Computed properties of Hf2CoRh (P4/mmm)

This crystal was modelled from Hf2MnRh (P4/mmm) by replacing Mn by Co.

The geometry is from r2SCAN (VASP, 500 eV cutoff) under symmetry constraints. Single-point runs followed with RPA@r2SCAN (VASP). Values from PBEsol (VASP) follow a separate relaxation.

Computing times, on virtual CPUs of a shared Intel Xeon server
Method | k-points | One run
r2SCAN (VASP) | 12×12×6 | 6.9 min on 1 CPU
PBEsol (VASP) | 12×12×6 | 1.7 min on 1 CPU
r2SCAN-L (VASP) | 12×12×6 | 2.8 min on 1 CPU
RPA@r2SCAN (VASP) | n/a | 35 min on 16 CPUs
One run is the wall time to compute the 4-atom cell from scratch, at fixed geometry with those k-points, plus any analysis of its bands, orbitals and charges, which differs between methods. The RPA's time for a cell covers about twenty starts of its program, on the primitive cell and several k-meshes, which count as one run.

r2SCAN: This metal's shear constants change too much with the k-mesh or smearing to give. The properties listed below are for a state with no moment on Co. Bulk Hf2CoRh was computed without spin, since parallel spins gain little or nothing in it. At its relaxed geometry under PBEsol, an antiparallel start keeps its moments and ends about 15 meV per magnetic atom lower, which may be the k-mesh's error, so whether it is magnetic is left open. The RPA's numerical error is about 5 meV per atom in a crystal with a clear gap and 15 in one without, or at times three times that, so it doesn't resolve smaller differences. Its formation energies count from magnetic elements whose own energies can be 0.1 to 0.2 eV per atom off. The density of states is a broadened average over interpolated bands, and can be 20% or more from the value at the Fermi level itself.

data_Hf2CoRh
_symmetry_space_group_name_H-M 'P4/mmm'
_symmetry_Int_Tables_number 123
_cell_length_a 3.149
_cell_length_b 3.149
_cell_length_c 6.523
_cell_angle_alpha 90
_cell_angle_beta 90
_cell_angle_gamma 90
loop_
_atom_site_label
_atom_site_fract_x
_atom_site_fract_y
_atom_site_fract_z
Co1 0.5 0.5 0
Rh1 0.5 0.5 0.5
Hf1 0 0 0.2382

Property | r2SCAN | PBEsol | RPA@r2SCAN
Formation energy (eV/atom) | −0.595 | −0.627 | −0.577
Volume per atom (Å³) | 16.17 | 15.87 | n/a
Bulk modulus (GPa) | 185 | 187 | n/a
Density of states at E_F (states/eV per atom) | 0.94 | 0.95 | n/a
Highest phonon at Γ (cm⁻¹) | n/a | 172 | n/a

It has no band gap in r2SCAN, and the states at the Fermi level are mainly Co d and Hf d. The hybrid HSE06 in the program VASP has no result, as it failed a test of convergence.

At 0 K, PBEsol finds no imaginary vibration at the zone centre.